Trigonal LaScCS from first principles

LaScCS was modelled from YScCS (R3m) by replacing Y by La.

Method
The geometry is from r2SCAN (our DFT code, 500 eV cutoff) under symmetry constraints. Values from the hybrid HSE06 (our DFT code), PBEsol (our DFT code) and the machine-learned potential PET-OMat-S follow a separate relaxation.

Computing times, on virtual CPUs of a shared AMD EPYC server
Method | k-points | One run
r2SCAN (our DFT code) | 13×13×13 | 93 s on 1 CPU
r2SCAN (VASP) | 13×13×13 | not given
PBEsol (our DFT code) | 13×13×13 | 54 s on 1 CPU
r2SCAN+SOC (our DFT code) | 13×13×13 | 1.7 min on 2 CPUs
MS-PBEl (VASP) | 13×13×13 | not given
HSE06 (our DFT code) | 12×12×12 | 40 s on 8 CPUs
HSE12s (our DFT code) | 12×12×12 | 43 s on 8 CPUs
PET-OMat-S | n/a | under 1 s on 1 CPU
One run is the wall time to compute the 4-atom cell from scratch, at fixed geometry with those k-points, plus any analysis of its bands, orbitals and charges, which differs between methods.

The formation energy's elemental references include diamond-cubic C and the S8 molecule.

Structure
The crystal is trigonal, R3m (No. 160, hexagonal axes), with a = 3.714 Å, c = 19.308 Å. Its sites are C 3a (0, 0, 0.7430); S 3a (0, 0, 0.2234); Sc 3a (0, 0, 0.4757); La 3a (0, 0, 0.0021). La has 3 C at 2.58 and 3 S at 3.05 Å; Sc has 3 C at 2.50 and 3 S at 2.65 Å.

Stability
At 0 K, PBEsol finds no imaginary vibration at the zone centre.

Properties
Property | Method and value
Band gap (eV) | r2SCAN gives 0.47, HSE06 gives 0.84, PBEsol gives 0.07
Formation energy (eV/atom) | r2SCAN gives −1.380, HSE06 gives −1.298, PBEsol gives −1.164, PET-OMat-S gives −1.143
Volume per atom (Å³) | r2SCAN gives 19.23, HSE06 gives 19.08, PBEsol gives 18.52, PET-OMat-S gives 19.21
Bulk modulus (GPa) | PBEsol gives 104, PET-OMat-S gives 96
Harmonic-mean electron mass (m_e) | r2SCAN gives 0.440, HSE06 gives 0.409
Harmonic-mean hole mass (m_e) | r2SCAN gives 0.48, HSE06 gives 0.44
Shear modulus (GPa) | PBEsol gives 48, PET-OMat-S gives 41

In r2SCAN the gap is indirect; the valence edge is mainly C p and S p; the conduction edge is mainly Sc d and La d.